Magnetic moments of Cs2KNi3F9 (P63/mmc)

The starting structure is that of CsNiF3 (P63/mmc), with the Cs on one of its sites replaced by K.

VASP relaxed the atoms and the lattice in PBE+U, with PBE PAW potentials (F, K_sv, Ni_pv, Cs_sv), a 520 eV cutoff, Gaussian smearing of 0.05 eV, U = 6.2 eV on Ni d and 4×4×2 k-points along the computed cell's own vectors. r2SCAN was run once at that geometry, with no U, from the same starting spins. The spins are collinear and spin–orbit coupling is left out, so no moment has an orbital part. An atom's moment is the part within a sphere round it, so the atoms' moments needn't add up to the cell's. In a test, such moments on V to Ni lay typically 0.2 to 0.4 μB from measured ordered moments. In a test, a search of spin orders like the one below ended with antiparallel spins for three in four known antiferromagnets, and with parallel ones for seven in eight ferromagnets.

Computing times, on virtual CPUs of a shared Intel Xeon server
Method | k-points | Work | Runs | Total CPU time
PBE+U (VASP) | 4×4×2 | 1 cell of 30 atoms, relaxed | 6 | 5.9 h
r2SCAN (VASP) | 4×4×2 | 1 cell of 30 atoms, fixed geometry | 1 | 1.9 h
A total includes any relaxation, mostly from another method's geometry, and further runs for band edges, spin states, other properties or references, whose cells and meshes can differ.

The PBE+U formation energy is against the pure elements, each relaxed by the same method but with no U on Ni. It includes the fitted corrections of Wang et al. (2021) that the Materials Project uses: −0.462 eV for each F and −2.541 eV for each Ni. In a test on known compounds, such values lay typically 0.05 eV per atom from measured enthalpies, and over 0.18 in one case of ten. It doesn't show whether the crystal is stable against other compounds.

The crystal is hexagonal (P63/mmc). Its 30-atom cell in fractional coordinates:
a, b, c = 6.038, 6.038, 14.544 Å; α, β, γ = 90°, 90°, 120°
F 0.4775 0.955 0.75
F 0.045 0.5225 0.75
F 0.4775 0.5225 0.75
F 0.5225 0.045 0.25
F 0.955 0.4775 0.25
F 0.5225 0.4775 0.25
F 0.1629 0.3259 0.9177
F 0.6741 0.8371 0.9177
F 0.1629 0.8371 0.9177
F 0.8371 0.6741 0.0823
F 0.3259 0.1629 0.0823
F 0.8371 0.1629 0.0823
F 0.8371 0.6741 0.4177
F 0.3259 0.1629 0.4177
F 0.8371 0.1629 0.4177
F 0.1629 0.3259 0.5823
F 0.6741 0.8371 0.5823
F 0.1629 0.8371 0.5823
K 0 0 0.75
K 0 0 0.25
Ni 0 0 0
Ni 0 0 0.5
Ni 0.6667 0.3333 0.1547
Ni 0.3333 0.6667 0.8453
Ni 0.3333 0.6667 0.6547
Ni 0.6667 0.3333 0.3453
Cs 0.6667 0.3333 0.9048
Cs 0.3333 0.6667 0.0952
Cs 0.3333 0.6667 0.4048
Cs 0.6667 0.3333 0.5952

Spin moments in μB, in the same order of atoms:
PBE+U: 0.00 0.00 0.00 0.00 0.00 0.00 0.00 0.00 0.00 0.00 0.00 0.00 0.00 0.00 0.00 0.00 0.00 0.00 0.00 0.00 1.83 −1.83 −1.83 −1.83 1.83 1.83 0.00 0.00 0.00 0.00
r2SCAN: 0.00 0.00 0.00 0.00 0.00 0.00 0.00 0.00 0.00 0.00 0.00 0.00 0.00 0.00 0.00 0.00 0.00 0.00 0.00 0.00 1.74 −1.74 −1.74 −1.74 1.74 1.74 0.00 0.00 0.00 0.00

Property | Method and value
Net spin moment of the 30-atom cell | PBE+U gives 0.00 μB, r2SCAN gives 0.00 μB
Formation energy | PBE+U gives −2.621 eV/atom
Volume | PBE+U gives 15.31 Å³ per atom

In PBE+U the state given has antiparallel spins that cancel, and a gap at the computed k-points. Its spins started with sizes of 3 μB on Ni. The crystal was first relaxed from a start with parallel spins, and two other patterns of signs were then tried at that geometry. The lower lay 22 meV per atom of Ni below the first state, so it was relaxed in its turn and is the one given. The first had parallel spins, with a net moment of 12.00 μB for this cell. An order that wasn't tried may lie lower. The relaxation kept the symmetry of the atoms and their starting spins. Any distortions of under 0.02 Å were then averaged out.